Computed properties of CaIn4Zn2 (I4/mmm)

CaIn4Zn2 was derived from CaAg4Zn2 (Immm) by replacing Ag by In.

Our DFT code relaxed the cell in r2SCAN, with our DFT code's soft PAW datasets, plane waves to 500 eV, Gaussian smearing of 0.1 eV. A copy was also relaxed with PBEsol (our DFT code), the machine-learned potential MACE-MPA-0 and N12 (VASP).

Computing times, on virtual CPUs of a shared AMD EPYC server
Method | k-points | One run
r2SCAN (our DFT code) | 9×9×9 | 70 s on 1 CPU
PBEsol (our DFT code) | 9×9×9 | 36 s on 1 CPU
N12 (VASP) | 9×9×9 | not given
r2SCAN+SOC (our DFT code) | 9×9×9 | 96 s on 2 CPUs
HISS (our DFT code) | 7×7×7 | 43 s on 8 CPUs
HSE06 (our DFT code) | 7×7×7 | 43 s on 8 CPUs
MACE-MPA-0 | n/a | under 1 s on 1 CPU
One run is the wall time to compute the 7-atom cell from scratch, at fixed geometry with those k-points, plus any analysis of its bands, orbitals and charges, which differs between methods.

N12 is a nonseparable gradient functional of the Minnesota family, fitted to molecules and solids. The density of states is a broadened average over interpolated bands, and can be 20% or more from the value at the Fermi level itself.

The crystal is tetragonal (I4/mmm). Its primitive cell in extended XYZ format, in Å:
7
Lattice="-2.5248 4.039 4.039 2.5248 -4.039 4.039 2.5248 4.039 -4.039" pbc="T T T"
Ca 0 0 0
Zn 1.262 4.039 0
Zn 1.262 0 4.039
In 0 2.498 2.498
In 2.525 1.541 1.541
In 2.525 1.541 -1.541
In 2.525 -1.541 1.541

Property | r2SCAN | PBEsol | MACE-MPA-0 | N12
Formation energy (eV/atom) | −0.190 | −0.145 | −0.116 | −0.086
Volume per atom (Å³) | 23.54 | 22.84 | 24.47 | 22.85
Density of states at E_F (states/eV per atom) | 0.28 | 0.31 | n/a | 0.35
Highest phonon at Γ (cm⁻¹) | n/a | 219 | 184 | n/a

It has no band gap in r2SCAN. It has none in HISS or HSE06 either.

At 0 K, PBEsol finds it unstable, with imaginary vibration at the zone centre (down to 27i cm⁻¹), though the hybrid HSE06 in our DFT code finds no imaginary vibration at the zone centre.